Orthorhombic TiVCu2 from first principles

This crystal was derived from TiTaCu2 (Pmm2; itself made from Ti by substitution) by replacing Ta by V.

How was it computed?
PBE: plane-wave DFT (GPAW), gave the structure
optB86b-vdW: plane-wave DFT (VASP), relaxed for itself

Computing times, on virtual CPUs of a shared server
Method | k-points | One run
PBE (GPAW) | 13×8×8 | 2.4 min on 2 CPUs
optB86b-vdW (VASP) | 13×8×8 | not given
One run is the wall time to compute the 4-atom cell from scratch, at fixed geometry with those k-points, plus any analysis of its bands, orbitals and charges, which differs between methods.

A machine-learned potential finds that this structure, once disturbed, distorts and gains at least 77 meV per atom. The density of states is a broadened average over interpolated bands, and can be 20% or more from the value at the Fermi level itself. The Fermi velocity is from interpolated bands, which at times puts it 10 to 20% too low.

Where are the atoms?
data_TiVCu2
_symmetry_space_group_name_H-M 'Pmm2'
_symmetry_Int_Tables_number 25
_cell_length_a 2.637
_cell_length_b 4.558
_cell_length_c 4.532
_cell_angle_alpha 90
_cell_angle_beta 90
_cell_angle_gamma 90
loop_
_atom_site_label
_atom_site_fract_x
_atom_site_fract_y
_atom_site_fract_z
Ti1 0 0 0.832
Cu1 0.5 0.5 0.6633
Cu2 0 0.5 0.1731
V1 0.5 0 0.3316

What does the calculation predict?
Formation energy (eV/atom): PBE gives 0.135
Volume per atom (Å³): PBE gives 13.62, optB86b-vdW gives 13.22
Density of states at E_F (states/eV per atom): PBE gives 0.82, optB86b-vdW gives 0.78
Mean Fermi velocity (10⁵ m/s): PBE gives 3.2, optB86b-vdW gives 3.4

It has no band gap in PBE, and the states at the Fermi level are mainly V d and Ti d. The machine-learned potential PET-OMat-S has no result, as its cell changes shape by over a third as it relaxes.

What is known of its stability?
In PBE it is unstable against its elements.